CaPd2GeSi (P4/nmm)

This crystal was derived from CaPt2GeSi (P4/nmm) by replacing Pt by Pd.

Our DFT code relaxed the cell in r2SCAN, with our DFT code's soft PAW datasets, plane waves to 500 eV, Gaussian smearing of 0.1 eV. A copy was also relaxed with PBEsol (our DFT code), the machine-learned potential MACE-MPA-0 and the hybrid HISS (our DFT code).

Computing times, on virtual CPUs of a shared AMD EPYC server
Method | k-points | One run
r2SCAN (our DFT code) | 7×7×3 | 45 s on 1 CPU
r2SCAN (GPAW) | 7×7×3 | not given
PBEsol (our DFT code) | 7×7×3 | 22 s on 1 CPU
MS1 (VASP) | 7×7×3 | not given
r2SCAN+rVV10 (our DFT code) | 7×7×3 | 23 s on 1 CPU
HSE06 (our DFT code) | 7×7×3 | 39 s on 4 CPUs
HISS (our DFT code) | 7×7×3 | 41 s on 4 CPUs
MACE-MPA-0 | n/a | under 1 s on 1 CPU
One run is the wall time to compute the 10-atom cell from scratch, at fixed geometry with those k-points, plus any analysis of its bands, orbitals and charges, which differs between methods.

r2SCAN: This metal's shear constants change too much with the k-mesh or smearing to give. HISS tends to make a metal's bands too wide and its moments too large, so a GGA is often nearer to measurement. HISS is a doubly range-separated hybrid on PBE, with exact exchange only at middle range. The density of states is a broadened average over interpolated bands, and can be 20% or more from the value at the Fermi level itself.

The crystal is tetragonal (P4/nmm). Its primitive cell in fractional coordinates:
a, b, c = 4.284, 4.284, 9.883 Å; α, β, γ = 90°, 90°, 90°
Si 0.5 0 0.8806
Si 0 0.5 0.1194
Ca 0.5 0 0.2518
Ca 0 0.5 0.7482
Ge 0 0 0.5
Ge 0.5 0.5 0.5
Pd 0 0 0
Pd 0.5 0.5 0
Pd 0.5 0 0.6411
Pd 0 0.5 0.3589

Property | Method and value
Formation energy (eV/atom) | r2SCAN gives −0.744, PBEsol gives −0.771, MACE-MPA-0 gives −0.734
Volume per atom (Å³) | r2SCAN gives 18.14, PBEsol gives 17.79, MACE-MPA-0 gives 18.54, HISS gives 18.07
Bulk modulus (GPa) | r2SCAN gives 106, PBEsol gives 110, MACE-MPA-0 gives 92, HISS gives 105
Density of states at E_F (states/eV per atom) | r2SCAN gives 0.43, PBEsol gives 0.47, HISS gives 0.35
Highest phonon at Γ (cm⁻¹) | PBEsol gives 356, MACE-MPA-0 gives 303

It has no band gap in r2SCAN. It has none in HSE06 or HISS either.

At 0 K, PBEsol finds no imaginary vibration at the zone centre.